Relaxed structures: BaB2GeO6

A uniaxial stress strained BaB2GeO6 along [0001]. Positive strain is tensile. Indices refer to the conventional cell of the ordered crystal (R-3). The atoms and the rest of the lattice relaxed, so that the only stress is the imposed one.

BaB2GeO6 (R-3), relaxed in TM (VASP):
{"group": "R-3", "cell": {"a": 4.863, "c": 17.221}, "sites": [["B", "6c", 0, 0, 0.2254], ["Ba", "3a", 0, 0, 0], ["Ge", "3b", 0, 0, 0.5], ["O", "18f", 0.0195, 0.5916, 0.898]]}

BaB2GeO6 (R-3), -1.5% uniaxial strain along [0001], relaxed in r2SCAN (our DFT code):
{"group": "R-3", "cell": {"a": 4.869, "c": 17.007}, "sites": [["B", "6c", 0, 0, 0.2261], ["Ba", "3a", 0, 0, 0], ["Ge", "3b", 0, 0, 0.5], ["O", "18f", 0.0192, 0.436, 0.8982]]}

BaB2GeO6 (R-3), -1.5% uniaxial strain along [0001], relaxed in PBEsol (our DFT code):
{"group": "R-3", "cell": {"a": 4.862, "c": 16.983}, "sites": [["B", "6c", 0, 0, 0.226], ["Ba", "3a", 0, 0, 0], ["Ge", "3b", 0, 0, 0.5], ["O", "18f", 0.0198, 0.5903, 0.8985]]}

BaB2GeO6 (R-3), -1.5% uniaxial strain along [0001], relaxed in r2SCAN+D3(BJ) (our DFT code):
{"group": "R-3", "cell": {"a": 4.863, "c": 16.902}, "sites": [["B", "6c", 0, 0, 0.2264], ["Ba", "3a", 0, 0, 0], ["Ge", "3b", 0, 0, 0.5], ["O", "18f", 0.0189, 0.5824, 0.8986]]}

BaB2GeO6 (R-3), -1.5% uniaxial strain along [0001], relaxed in TM (VASP):
{"group": "R-3", "cell": {"a": 4.881, "c": 16.971}, "sites": [["B", "6c", 0, 0, 0.2261], ["Ba", "3a", 0, 0, 0], ["Ge", "3b", 0, 0, 0.5], ["O", "18f", 0.0194, 0.5873, 0.8987]]}

BaB2GeO6 (R-3), -0.75% uniaxial strain along [0001], relaxed in r2SCAN (our DFT code):
{"group": "R-3", "cell": {"a": 4.861, "c": 17.137}, "sites": [["B", "6c", 0, 0, 0.2257], ["Ba", "3a", 0, 0, 0], ["Ge", "3b", 0, 0, 0.5], ["O", "18f", 0.0192, 0.4339, 0.8978]]}

BaB2GeO6 (R-3), -0.75% uniaxial strain along [0001], relaxed in PBEsol (our DFT code):
{"group": "R-3", "cell": {"a": 4.853, "c": 17.112}, "sites": [["B", "6c", 0, 0, 0.2257], ["Ba", "3a", 0, 0, 0], ["Ge", "3b", 0, 0, 0.5], ["O", "18f", 0.0198, 0.5922, 0.8981]]}

BaB2GeO6 (R-3), -0.75% uniaxial strain along [0001], relaxed in r2SCAN+D3(BJ) (our DFT code):
{"group": "R-3", "cell": {"a": 4.854, "c": 17.031}, "sites": [["B", "6c", 0, 0, 0.226], ["Ba", "3a", 0, 0, 0], ["Ge", "3b", 0, 0, 0.5], ["O", "18f", 0.019, 0.4343, 0.8982]]}

BaB2GeO6 (R-3), -0.75% uniaxial strain along [0001], relaxed in TM (VASP):
{"group": "R-3", "cell": {"a": 4.872, "c": 17.1}, "sites": [["B", "6c", 0, 0, 0.2257], ["Ba", "3a", 0, 0, 0], ["Ge", "3b", 0, 0, 0.5], ["O", "18f", 0.0195, 0.4299, 0.8983]]}

BaB2GeO6 (R-3), +0.75% uniaxial strain along [0001], relaxed in r2SCAN (our DFT code):
{"group": "R-3", "cell": {"a": 4.843, "c": 17.396}, "sites": [["B", "6c", 0, 0, 0.225], ["Ba", "3a", 0, 0, 0], ["Ge", "3b", 0, 0, 0.5], ["O", "18f", 0.0193, 0.5893, 0.8971]]}

BaB2GeO6 (R-3), +0.75% uniaxial strain along [0001], relaxed in PBEsol (our DFT code):
{"group": "R-3", "cell": {"a": 4.836, "c": 17.371}, "sites": [["B", "6c", 0, 0, 0.225], ["Ba", "3a", 0, 0, 0], ["Ge", "3b", 0, 0, 0.5], ["O", "18f", 0.0199, 0.596, 0.8974]]}

BaB2GeO6 (R-3), +0.75% uniaxial strain along [0001], relaxed in r2SCAN+D3(BJ) (our DFT code):
{"group": "R-3", "cell": {"a": 4.837, "c": 17.288}, "sites": [["B", "6c", 0, 0, 0.2253], ["Ba", "3a", 0, 0, 0], ["Ge", "3b", 0, 0, 0.5], ["O", "18f", 0.0191, 0.4301, 0.8974]]}

BaB2GeO6 (R-3), +0.75% uniaxial strain along [0001], relaxed in TM (VASP):
{"group": "R-3", "cell": {"a": 4.853, "c": 17.359}, "sites": [["B", "6c", 0, 0, 0.225], ["Ba", "3a", 0, 0, 0], ["Ge", "3b", 0, 0, 0.5], ["O", "18f", 0.0196, 0.5939, 0.8975]]}

BaB2GeO6 (R-3), +1.5% uniaxial strain along [0001], relaxed in r2SCAN (our DFT code):
{"group": "R-3", "cell": {"a": 4.835, "c": 17.525}, "sites": [["B", "6c", 0, 0, 0.2246], ["Ba", "3a", 0, 0, 0], ["Ge", "3b", 0, 0, 0.5], ["O", "18f", 0.0193, 0.4281, 0.8967]]}

BaB2GeO6 (R-3), +1.5% uniaxial strain along [0001], relaxed in PBEsol (our DFT code):
{"group": "R-3", "cell": {"a": 4.827, "c": 17.5}, "sites": [["B", "6c", 0, 0, 0.2246], ["Ba", "3a", 0, 0, 0], ["Ge", "3b", 0, 0, 0.5], ["O", "18f", 0.0199, 0.5978, 0.897]]}

BaB2GeO6 (R-3), +1.5% uniaxial strain along [0001], relaxed in r2SCAN+D3(BJ) (our DFT code):
{"group": "R-3", "cell": {"a": 4.828, "c": 17.417}, "sites": [["B", "6c", 0, 0, 0.2249], ["Ba", "3a", 0, 0, 0], ["Ge", "3b", 0, 0, 0.5], ["O", "18f", 0.0191, 0.4281, 0.897]]}

BaB2GeO6 (R-3), +1.5% uniaxial strain along [0001], relaxed in TM (VASP):
{"group": "R-3", "cell": {"a": 4.844, "c": 17.488}, "sites": [["B", "6c", 0, 0, 0.2246], ["Ba", "3a", 0, 0, 0], ["Ge", "3b", 0, 0, 0.5], ["O", "18f", 0.0196, 0.596, 0.8972]]}

BaB2GeO6 (R-3), +1.5% uniaxial strain along [0001], other dimensions held, relaxed in r2SCAN (our DFT code):
{"group": "R-3", "cell": {"a": 4.852, "c": 17.525}, "sites": [["B", "6c", 0, 0, 0.2246], ["Ba", "3a", 0, 0, 0], ["Ge", "3b", 0, 0, 0.5], ["O", "18f", 0.0195, 0.5897, 0.8967]]}

BaB2GeO6 (R-3), +1.5% uniaxial strain along [0001], other dimensions held, relaxed in PBEsol (our DFT code):
{"group": "R-3", "cell": {"a": 4.844, "c": 17.5}, "sites": [["B", "6c", 0, 0, 0.2246], ["Ba", "3a", 0, 0, 0], ["Ge", "3b", 0, 0, 0.5], ["O", "18f", 0.0201, 0.5963, 0.897]]}

BaB2GeO6 (R-3), +1.5% uniaxial strain along [0001], other dimensions held, relaxed in r2SCAN+D3(BJ) (our DFT code):
{"group": "R-3", "cell": {"a": 4.845, "c": 17.417}, "sites": [["B", "6c", 0, 0, 0.2249], ["Ba", "3a", 0, 0, 0], ["Ge", "3b", 0, 0, 0.5], ["O", "18f", 0.0193, 0.43, 0.897]]}

BaB2GeO6 (R-3), +1.5% uniaxial strain along [0001], other dimensions held, relaxed in TM (VASP):
{"group": "R-3", "cell": {"a": 4.863, "c": 17.488}, "sites": [["B", "6c", 0, 0, 0.2246], ["Ba", "3a", 0, 0, 0], ["Ge", "3b", 0, 0, 0.5], ["O", "18f", 0.0199, 0.5944, 0.8972]]}
